Monoclinic Fe2Co7Pt3 from first principles

Fe2Co7Pt3 was derived from Fe2Co7Ni3 (Cm; itself made from Co by substitution) by replacing Ni by Pt.

We optimised the atoms and lattice with plane-wave PBEsol, keeping the symmetry. We then ran the hybrid HSE06 on the result. For comparison we relaxed it with the machine-learned potential SevenNet-0.

Computing times, on virtual CPUs of a shared AMD EPYC server
Method | k-points | One run
PBEsol | 13×13×4 | 2.9 min on 6 CPUs
r2SCAN | 13×13×4 | 2.4 min on 4 CPUs
HSE06 | 12×12×4 | 7.6 min on 16 CPUs
HSE12s | 12×12×4 | 8.4 min on 16 CPUs
SevenNet-0 | n/a | under 1 s on 1 CPU
One run is the wall time to compute the 12-atom cell from scratch, at fixed geometry with those k-points, plus any analysis of its bands, orbitals and charges, which differs between methods.

HSE06 tends to make a metal's bands too wide and its moments too large, so a GGA is often nearer to measurement. The density of states is a broadened average over interpolated bands, and can be 20% or more from the value at the Fermi level itself. Bulk Fe2Co7Pt3 was computed with parallel spins. At its relaxed geometry under PBEsol, the lower of two antiparallel starts ends about 20 meV per magnetic atom higher, and no other order was tried.

Formation energy (eV/atom): PBEsol gives −0.015, SevenNet-0 gives −0.025
Spin moment per atom (μB): PBEsol gives 1.51, HSE06 gives 1.77
Volume per atom (Å³): PBEsol gives 11.92, SevenNet-0 gives 12.27
Bulk modulus (GPa): SevenNet-0 gives 201
Density of states within 0.4 eV of E_F (states/eV per atom): PBEsol gives 1.04, HSE06 gives 0.32

It has no band gap in PBEsol, and the states at the Fermi level are mainly Co d. It has none in HSE06 or HSE12s either.

At 0 K, SevenNet-0 finds no imaginary vibration in a supercell of 48 atoms.

The crystal is monoclinic (Cm). Its primitive cell in fractional coordinates:
a, b, c = 2.617, 6.728, 8.283 Å; α, β, γ = 89.99°, 90°, 101.22°
Fe 0.9945 0.9889 0.0056
Fe 0.6748 0.3497 0.5087
Co 0.8783 0.7566 0.7446
Co 0.9871 0.9742 0.4943
Co 0.4423 0.8845 0.2528
Co 0.341 0.682 0.9995
Co 0.2245 0.4491 0.7434
Co 0.3351 0.6701 0.4986
Co 0.7879 0.5758 0.2517
Pt 0.6743 0.3486 0.9948
Pt 0.547 0.094 0.7419
Pt 0.1132 0.2264 0.2641